Relaxed structures: CsAs4F13

In CsAs4F13, every As atom was replaced by P or Sb. Each began in the structure of CsAs4F13, and the atoms and the lattice relaxed within its symmetry.

CsP4F13 (I-4), held on the lattice of CsAs4F13, relaxed in PBEsol (doubtful):
{"group": "I-4", "cell": {"a": 9.571, "c": 6.692}, "sites": [["Cs", "2a", 0, 0, 0], ["F", "2c", 0, 0.5, 0.25], ["F", "8g", 0.0848, 0.8139, 0.6325], ["F", "8g", 0.0915, 0.762, 0.2899], ["F", "8g", 0.0995, 0.3182, 0.9715], ["P", "8g", 0.0405, 0.6839, 0.4877]]}
